Relaxed structures: Ni3Ga2Sn2

In Ni3Ga2Sn2, every Ni atom was replaced by Co, Pd or Pt. Each began in the structure of Ni3Ga2Sn2, and the atoms and the lattice relaxed within its symmetry.

Pd3Ga2Sn2 (Cm), held on the lattice of Ni3Ga2Sn2, relaxed in PBE (GPAW):
{"group": "Cm", "cell": {"a": 11.867, "b": 3.979, "c": 5.08, "beta": 105.86}, "sites": [["Ga", "2a", 0.0717, 0.5, 0.3137], ["Ga", "2a", 0.1683, 0, 0.8015], ["Pd", "2a", 0.0022, 0, 0], ["Pd", "2a", 0.2121, 0, 0.3268], ["Pd", "2a", 0.2752, 0.5, 0.6874], ["Sn", "2a", 0.3308, 0.5, 0.2068], ["Sn", "2a", 0.4398, 0, 0.6637]]}
